Crystal record: BaSr2Cd3O6 (C2)

BaSr2Cd3O6 was built from BaMgO2 (P3121) by replacing 66.7% of the Ba by Sr in an ordered pattern, then replacing Mg by Cd.

We optimised the atoms and lattice with plane-wave HSE06 in our DFT code, keeping the symmetry. For comparison we relaxed it with r2SCAN (our DFT code), the machine-learned potential MACE-MPA-0 and r2SCAN+rVV10 (our DFT code).

Computing times, on virtual CPUs of a shared AMD EPYC server
Method | k-points | One run
HSE06 (our DFT code) | 7×7×5 | 2 min on 8 CPUs
r2SCAN (our DFT code) | 7×7×5 | 4.4 min on 1 CPU
r2SCAN+rVV10 (our DFT code) | 7×7×5 | 2.1 min on 1 CPU
B3LYP (our DFT code) | 4×4×3 | 88 s on 2 CPUs
MACE-MPA-0 | n/a | under 1 s on 1 CPU
One run is the wall time to compute the 12-atom cell from scratch, at fixed geometry with those k-points, plus any analysis of its bands, orbitals and charges, which differs between methods.

data_BaSr2Cd3O6
_symmetry_space_group_name_H-M 'C2'
_symmetry_Int_Tables_number 5
_cell_length_a 10.56
_cell_length_b 5.906
_cell_length_c 7.047
_cell_angle_alpha 90
_cell_angle_beta 90.59
_cell_angle_gamma 90
loop_
_atom_site_label
_atom_site_fract_x
_atom_site_fract_y
_atom_site_fract_z
O1 0.0353 0.6449 0.283
O2 0.1671 0.2184 0.6115
O3 0.2131 0.1618 0.0975
Cd1 0.1956 0.804 0.1535
Cd2 0 0.3709 0.5
Sr1 0.3301 0.3073 0.3683
Ba1 0 0.3562 0

Ba has 4 O at 2.61 to 2.65 Å; Sr has 4 O at 2.42 to 2.50 Å; Cd has 4 O at 2.12 to 2.26 Å.

Property | Method and value
Band gap (eV) | HSE06 gives 2.85, r2SCAN gives 1.94, r2SCAN+rVV10 gives 1.92
Formation energy (eV/atom) | HSE06 gives −1.830, r2SCAN gives −2.008, r2SCAN+rVV10 gives −2.045
Volume per atom (Å³) | HSE06 gives 18.31, r2SCAN gives 18.25, MACE-MPA-0 gives 19.12, r2SCAN+rVV10 gives 17.92
Bulk modulus (GPa) | MACE-MPA-0 gives 64
Harmonic-mean electron mass (m_e) | HSE06 gives 0.378, r2SCAN gives 0.379, r2SCAN+rVV10 gives 0.378

HLE16 in the program VASP disagrees on the harmonic-mean electron mass, giving 0.475 m_e.

At 0 K, MACE-MPA-0 finds no imaginary vibration in a supercell of 48 atoms.